Crystal record: Ba2Ag2Bi2Se5S (Pm)

This crystal was built from BaAgBiSe3 (P21/m) by replacing 16.7% of the Se by S in an ordered pattern.

We optimised the atoms and lattice with plane-wave HSE06 in our DFT code, keeping the symmetry. For comparison we relaxed it with r2SCAN (our DFT code) and the machine-learned potential MACE-MPA-0+D3(BJ).

Computing times, on virtual CPUs of a shared AMD EPYC server
Method | k-points | One run
HSE06 (our DFT code) | 2×4×2 | 2 min on 2 CPUs
r2SCAN (our DFT code) | 3×6×3 | 2.8 min on 1 CPU
MS2 (VASP) | 3×6×3 | not given
SCAN+rVV10 (VASP) | 3×6×3 | not given
MACE-MPA-0+D3(BJ) | n/a | under 1 s on 1 CPU
One run is the wall time to compute the 12-atom cell from scratch, at fixed geometry with those k-points, plus any analysis of its bands, orbitals and charges, which differs between methods. Semilocal runs correct the energies, forces and stresses of HSE06 (our DFT code) for a coarse k-mesh, and a single run's time leaves them out.

Spin-orbit coupling is left out of the properties listed below, though the crystal holds Bi. The formation energy's elemental references include the S8 molecule. The HSE06 k-mesh is coarse, which can put its gap about 0.05 eV off.

Band gap (eV): HSE06 gives 1.46, r2SCAN gives 1.08
Formation energy (eV/atom): HSE06 gives −0.988, r2SCAN gives −1.034, MACE-MPA-0+D3(BJ) gives −0.931
Volume per atom (Å³): HSE06 gives 28.76, r2SCAN gives 28.82, MACE-MPA-0+D3(BJ) gives 28.03
Bulk modulus (GPa): MACE-MPA-0+D3(BJ) gives 42

In HSE06 the gap is nearly direct. Local-orbital LDA in the program PySCF disagrees on the band gap, giving 0.39 eV. PBEsol+D3 in the program GPAW disagrees on the band gap, giving 0.66 eV.

At 0 K, HSE06 finds no imaginary vibration at the zone centre.

The crystal is monoclinic (Pm). Its primitive cell in POSCAR format:
Ba2Ag2Bi2Se5S
1.0
8.81 0 0.0048
0 4.2851 0
-2.3764 0 9.1393
S Se Ag Ba Bi
1 5 2 2 2
Direct
0.1125 0.75 0.3735
0.8897 0.25 0.6212
0.5549 0.75 0.3416
0.4401 0.25 0.6586
0.76 0.75 0.9846
0.2408 0.25 0.0168
0.0867 0.75 0.0914
0.9158 0.25 0.9136
0.1883 0.75 0.7407
0.8182 0.25 0.2587
0.6694 0.75 0.6556
0.3235 0.25 0.3438